Computed properties of Zr2WN3 (P-3m1)

Zr2WN3 was built from Zr2NbN3 (P-3m1; itself made from ZrN by substitution) by replacing Nb by W.

How was it computed?
Our DFT code relaxed the cell in r2SCAN, with our DFT code's soft PAW datasets, plane waves to 500 eV, Gaussian smearing of 0.1 eV. A copy was also relaxed with PBEsol (our DFT code).

Computing times, on virtual CPUs of a shared AMD EPYC server
Method | k-points | One run
r2SCAN (our DFT code) | 14×14×5 | 28 s on 1 CPU
r2SCAN (VASP) | 14×14×5 | not given
PBEsol (our DFT code) | 14×14×5 | 19 s on 1 CPU
mTASK (VASP) | 14×14×5 | not given
LAK (VASP) | 14×14×5 | not given
HSE06 (our DFT code) | 11×11×4 | 26 s on 4 CPUs
One run is the wall time to compute the 6-atom cell from scratch, at fixed geometry with those k-points, plus any analysis of its bands, orbitals and charges, which differs between methods.

A machine-learned potential finds that this structure, once disturbed, distorts and gains at least 19 meV per atom. The plasma energy is the unscreened one, from the bands' slopes on the Fermi surface, which was sampled on a fine grid of its own, and not on the k-mesh. It is not the plasmon's energy, which is shifted by transitions between bands. Among metals that have been measured, Drude fits to optical data mostly come within 10% of such values for simple and noble metals. They are up to about 40% lower for transition metals and their compounds, and lower still for strongly correlated ones. The mean over directions is a root mean square. Spin-orbit coupling can matter with W: in tests on metals with 5d elements, it lowered the plasma energy by 5% typically and 17% at most. The product ρλ of resistivity and mean free path follows from the Fermi surface alone, which was sampled on a fine grid of its own, and not on the k-mesh. It assumes one mean free path λ for all electrons, and gives neither ρ nor λ by itself. The smaller it is, the less resistivity a thin film's or wire's surfaces add. As a guide to real films it is rough: among metals that have been measured, fits to resistivity against thickness match it for some, and are larger for most, at times tenfold. The mean over directions is a harmonic one. Spin-orbit coupling can matter with W: in tests on W and Pt, it raised ρλ by 10 to 25%.

Where are the atoms?
Trigonal, P-3m1 (No. 164), with a = 3.203 Å, c = 7.647 Å
N 2d (2/3, 1/3, 0.347), 1a (0, 0, 0)
Zr 2d (1/3, 2/3, 0.175)
W 1b (0, 0, 1/2)

What does the calculation predict?
Property | Method and value
Formation energy (eV/atom) | r2SCAN gives −1.238, PBEsol gives −1.292
Volume per atom (Å³) | r2SCAN gives 11.32, PBEsol gives 11.09
Drude plasma energy (mean over directions), in eV | r2SCAN gives 7.17, PBEsol gives 7.16
Resistivity times mean free path, ρλ (mean over directions), in 10⁻¹⁶ Ω m² | r2SCAN gives 7.16, PBEsol gives 7.07

It has no band gap in r2SCAN, and the states at the Fermi level are mainly Zr d and W d. It has none in HSE06 either.

What is known of its stability?
At 0 K, PBEsol finds no imaginary vibration at the zone centre, though the machine-learned potential PET-OMat-S finds it unstable, with imaginary vibration in a supercell of 24 atoms (down to 160i cm⁻¹).